Relaxed structures: Mg2Zr3O8

In Mg2Zr3O8, one Zr atom in 6 (site 2 of 2) was replaced by V or Sb. All runs used one cell of 26 atoms, in which the atoms and the lattice relaxed.

V substituting for Zr (site 2 of 2) in Mg2Zr3O8 (C2/m), 1 in 6, spin-polarized, relaxed in r2SCAN:
26
Lattice="0 -6.1573 0 3.5652 3.0786 5.5637 -6.4406 3.0786 4.8267" pbc="T T T"
Zr 0 -4.605 0
Zr 0 -1.618 0
O 0.697 -4.772 2.024
Mg -2.662 -3.102 2.033
O 0.736 -1.415 1.992
Zr -0.726 -0.072 2.657
Mg 1.205 -3.056 3.179
O -2.142 1.408 3.215
O -2.171 -1.419 3.288
O -5.204 -3.114 4.183
O -5.203 -0.025 4.193
O -0.268 -2.904 4.6
O -0.265 -0.043 4.659
V -1.438 -1.531 5.195
Zr -1.438 1.683 5.195
O -2.61 -0.043 5.731
O -2.607 3.253 5.79
O 2.327 -0.025 6.197
O 2.329 3.043 6.207
O -0.704 -1.419 7.103
O -0.734 1.408 7.175
Mg -4.08 3.101 7.211
Zr -2.15 -0.072 7.734
O -3.573 1.385 8.366
Mg -0.213 3.055 8.357
O -3.611 4.743 8.398

V substituting for Zr (site 2 of 2) in Mg2Zr3O8 (C2/m), 1 in 6, spin-polarized, relaxed in PBEsol:
26
Lattice="0 -6.1388 0 3.5538 3.0694 5.5045 -6.4724 3.0694 4.8088" pbc="T T T"
Zr 0 -4.595 0
Zr 0 -1.614 0
O 0.684 -4.761 2.015
Mg -2.682 -3.091 2.004
O 0.724 -1.41 1.984
Zr -0.729 -0.072 2.646
Mg 1.2 -3.052 3.163
O -2.157 1.4 3.183
O -2.184 -1.414 3.286
O -5.231 -3.107 4.177
O -5.233 -0.027 4.189
O -0.28 -2.893 4.57
O -0.274 -0.033 4.636
V -1.459 -1.526 5.157
Zr -1.459 1.686 5.157
O -2.644 -0.033 5.677
O -2.638 3.246 5.743
O 2.315 -0.027 6.124
O 2.312 3.032 6.136
O -0.735 -1.414 7.027
O -0.762 1.4 7.131
Mg -4.119 3.087 7.15
Zr -2.189 -0.072 7.668
O -3.602 1.378 8.298
Mg -0.237 3.048 8.309
O -3.642 4.728 8.33

Sb substituting for Zr (site 2 of 2) in Mg2Zr3O8 (C2/m), 1 in 6, spin-polarized, relaxed in r2SCAN:
26
Lattice="0 -6.2797 0 3.569 3.1399 5.6778 -6.3988 3.1399 4.8946" pbc="T T T"
Zr 0 -4.654 0
Zr 0 -1.616 0
O 0.725 -4.851 2.013
O 0.728 -1.412 2.014
Mg -2.621 -3.157 2.088
Zr -0.704 0.011 2.64
Mg 1.208 -3.122 3.181
O -2.14 -1.443 3.251
O -2.142 1.408 3.272
O -5.187 -3.135 4.25
O -5.187 0.003 4.237
O -0.192 -3.144 4.622
O -0.188 0.001 4.657
Sb -1.415 -1.624 5.286
Zr -1.415 1.618 5.286
O -2.641 0.001 5.915
O -2.638 3.136 5.95
O 2.357 0.003 6.335
O 2.357 3.145 6.323
O -0.69 -1.443 7.321
O -0.688 1.408 7.3
Mg -4.038 3.158 7.392
Zr -2.126 0.011 7.933
Mg -0.209 3.123 8.485
O -3.555 1.429 8.559
O -3.558 4.868 8.559

Sb substituting for Zr (site 2 of 2) in Mg2Zr3O8 (C2/m), 1 in 6, spin-polarized, relaxed in PBEsol:
26
Lattice="0 -6.27 0 3.5608 3.135 5.6419 -6.4128 3.135 4.8817" pbc="T T T"
Zr 0 -4.646 0
Zr 0 -1.612 0
O 0.718 -4.845 2.005
O 0.72 -1.407 2.006
Mg -2.628 -3.154 2.073
Zr -0.709 0.014 2.625
Mg 1.206 -3.118 3.164
O -2.144 -1.439 3.224
O -2.144 1.403 3.255
O -5.199 -3.128 4.247
O -5.203 0.004 4.236
O -0.197 -3.151 4.605
O -0.191 0.008 4.639
Sb -1.426 -1.623 5.262
Zr -1.426 1.613 5.262
O -2.661 0.008 5.884
O -2.655 3.119 5.918
O 2.351 0.004 6.288
O 2.347 3.142 6.277
O -0.708 -1.439 7.299
O -0.708 1.403 7.269
Mg -4.058 3.153 7.359
Zr -2.143 0.014 7.898
O -3.57 1.425 8.519
Mg -0.224 3.116 8.45
O -3.572 4.863 8.518
